Relaxed structures: CdZr2Mo

In CdZr2Mo, every Zr atom was replaced by Ti, Hf or Ta. Each began in the structure of CdZr2Mo, and the atoms and the lattice relaxed within its symmetry.

CdZr2Mo (P4/mmm), relaxed in PBEsol (VASP):
{"group": "P4/mmm", "cell": {"a": 3.403, "c": 6.784}, "sites": [["Cd", "1a", 0, 0, 0], ["Mo", "1b", 0, 0, 0.5], ["Zr", "2h", 0.5, 0.5, 0.2764]]}

CdZr2Mo (P4/mmm), relaxed in LDA (GPAW):
{"group": "P4/mmm", "cell": {"a": 3.375, "c": 6.642}, "sites": [["Cd", "1a", 0, 0, 0], ["Mo", "1b", 0, 0, 0.5], ["Zr", "2h", 0.5, 0.5, 0.2741]]}

CdZr2Mo (P4/mmm), relaxed in MS-B86bl (VASP):
{"group": "P4/mmm", "cell": {"a": 3.432, "c": 6.871}, "sites": [["Cd", "1a", 0, 0, 0], ["Mo", "1b", 0, 0, 0.5], ["Zr", "2h", 0.5, 0.5, 0.2774]]}

CdZr2Mo (P4/mmm), relaxed in LAK (VASP):
{"group": "P4/mmm", "cell": {"a": 3.49, "c": 7.077}, "sites": [["Cd", "1a", 0, 0, 0], ["Mo", "1b", 0, 0, 0.5], ["Zr", "2h", 0.5, 0.5, 0.2802]]}

CdZr2Mo (P4/mmm), relaxed in vdW-DF-C09 (SIESTA):
{"group": "P4/mmm", "cell": {"a": 3.411, "c": 6.75}, "sites": [["Cd", "1a", 0, 0, 0], ["Mo", "1b", 0, 0, 0.5], ["Zr", "2h", 0.5, 0.5, 0.275]]}

CdTi2Mo (P4/mmm), relaxed in LDA (GPAW):
{"group": "P4/mmm", "cell": {"a": 3.189, "c": 6.359}, "sites": [["Cd", "1a", 0, 0, 0], ["Mo", "1b", 0, 0, 0.5], ["Ti", "2h", 0.5, 0.5, 0.2811]]}

CdTi2Mo (P4/mmm), relaxed in MS-B86bl (VASP):
{"group": "P4/mmm", "cell": {"a": 3.253, "c": 6.538}, "sites": [["Cd", "1a", 0, 0, 0], ["Mo", "1b", 0, 0, 0.5], ["Ti", "2h", 0.5, 0.5, 0.2821]]}

CdTi2Mo (P4/mmm), relaxed in LAK (VASP):
{"group": "P4/mmm", "cell": {"a": 3.297, "c": 6.731}, "sites": [["Cd", "1a", 0, 0, 0], ["Mo", "1b", 0, 0, 0.5], ["Ti", "2h", 0.5, 0.5, 0.2857]]}

CdTi2Mo (P4/mmm), relaxed in vdW-DF-C09 (SIESTA):
{"group": "P4/mmm", "cell": {"a": 3.224, "c": 6.465}, "sites": [["Cd", "1a", 0, 0, 0], ["Mo", "1b", 0, 0, 0.5], ["Ti", "2h", 0.5, 0.5, 0.2817]]}

CdHf2Mo (P4/mmm), relaxed in PBEsol (VASP):
{"group": "P4/mmm", "cell": {"a": 3.366, "c": 6.787}, "sites": [["Cd", "1a", 0, 0, 0], ["Hf", "2h", 0.5, 0.5, 0.278], ["Mo", "1b", 0, 0, 0.5]]}

CdHf2Mo (P4/mmm), relaxed in LDA (GPAW):
{"group": "P4/mmm", "cell": {"a": 3.344, "c": 6.658}, "sites": [["Cd", "1a", 0, 0, 0], ["Hf", "2h", 0.5, 0.5, 0.2756], ["Mo", "1b", 0, 0, 0.5]]}

CdHf2Mo (P4/mmm), relaxed in MS-B86bl (VASP):
{"group": "P4/mmm", "cell": {"a": 3.387, "c": 6.854}, "sites": [["Cd", "1a", 0, 0, 0], ["Hf", "2h", 0.5, 0.5, 0.2794], ["Mo", "1b", 0, 0, 0.5]]}

CdHf2Mo (P4/mmm), relaxed in LAK (VASP):
{"group": "P4/mmm", "cell": {"a": 3.451, "c": 7.002}, "sites": [["Cd", "1a", 0, 0, 0], ["Hf", "2h", 0.5, 0.5, 0.2807], ["Mo", "1b", 0, 0, 0.5]]}

CdHf2Mo (P4/mmm), relaxed in vdW-DF-C09 (SIESTA):
{"group": "P4/mmm", "cell": {"a": 3.376, "c": 6.76}, "sites": [["Cd", "1a", 0, 0, 0], ["Hf", "2h", 0.5, 0.5, 0.2767], ["Mo", "1b", 0, 0, 0.5]]}

CdTa2Mo (P4/mmm), relaxed in PBEsol (VASP):
{"group": "P4/mmm", "cell": {"a": 3.265, "c": 6.581}, "sites": [["Cd", "1a", 0, 0, 0], ["Mo", "1b", 0, 0, 0.5], ["Ta", "2h", 0.5, 0.5, 0.2774]]}

CdTa2Mo (P4/mmm), relaxed in LDA (GPAW):
{"group": "P4/mmm", "cell": {"a": 3.242, "c": 6.474}, "sites": [["Cd", "1a", 0, 0, 0], ["Mo", "1b", 0, 0, 0.5], ["Ta", "2h", 0.5, 0.5, 0.2756]]}

CdTa2Mo (P4/mmm), relaxed in MS-B86bl (VASP):
{"group": "P4/mmm", "cell": {"a": 3.278, "c": 6.621}, "sites": [["Cd", "1a", 0, 0, 0], ["Mo", "1b", 0, 0, 0.5], ["Ta", "2h", 0.5, 0.5, 0.2786]]}

CdTa2Mo (P4/mmm), relaxed in LAK (VASP):
{"group": "P4/mmm", "cell": {"a": 3.342, "c": 6.754}, "sites": [["Cd", "1a", 0, 0, 0], ["Mo", "1b", 0, 0, 0.5], ["Ta", "2h", 0.5, 0.5, 0.2803]]}

CdTa2Mo (P4/mmm), relaxed in vdW-DF-C09 (SIESTA):
{"group": "P4/mmm", "cell": {"a": 3.272, "c": 6.562}, "sites": [["Cd", "1a", 0, 0, 0], ["Mo", "1b", 0, 0, 0.5], ["Ta", "2h", 0.5, 0.5, 0.2764]]}

CdTa2Mo (P4/mmm), held on the lattice of CdZr2Mo, relaxed in r2SCAN (VASP):
{"group": "P4/mmm", "cell": {"a": 3.437, "c": 6.878}, "sites": [["Cd", "1a", 0, 0, 0], ["Mo", "1b", 0, 0, 0.5], ["Ta", "2h", 0.5, 0.5, 0.2871]]}

CdTa2Mo (P4/mmm), held on the lattice of CdZr2Mo, relaxed in PBEsol (VASP):
{"group": "P4/mmm", "cell": {"a": 3.403, "c": 6.784}, "sites": [["Cd", "1a", 0, 0, 0], ["Mo", "1b", 0, 0, 0.5], ["Ta", "2h", 0.5, 0.5, 0.2849]]}

CdTa2Mo (P4/mmm), held on the lattice of CdZr2Mo, relaxed in LDA (GPAW):
{"group": "P4/mmm", "cell": {"a": 3.375, "c": 6.643}, "sites": [["Cd", "1a", 0, 0, 0], ["Mo", "1b", 0, 0, 0.5], ["Ta", "2h", 0.5, 0.5, 0.2821]]}

CdTa2Mo (P4/mmm), held on the lattice of CdZr2Mo, relaxed in MS-B86bl (VASP):
{"group": "P4/mmm", "cell": {"a": 3.432, "c": 6.871}, "sites": [["Cd", "1a", 0, 0, 0], ["Mo", "1b", 0, 0, 0.5], ["Ta", "2h", 0.5, 0.5, 0.2881]]}

CdTa2Mo (P4/mmm), held on the lattice of CdZr2Mo, relaxed in LAK (VASP):
{"group": "P4/mmm", "cell": {"a": 3.49, "c": 7.078}, "sites": [["Cd", "1a", 0, 0, 0], ["Mo", "1b", 0, 0, 0.5], ["Ta", "2h", 0.5, 0.5, 0.2918]]}

CdTa2Mo (P4/mmm), held on the lattice of CdZr2Mo, relaxed in vdW-DF-C09 (SIESTA):
{"group": "P4/mmm", "cell": {"a": 3.411, "c": 6.749}, "sites": [["Cd", "1a", 0, 0, 0], ["Mo", "1b", 0, 0, 0.5], ["Ta", "2h", 0.5, 0.5, 0.2837]]}
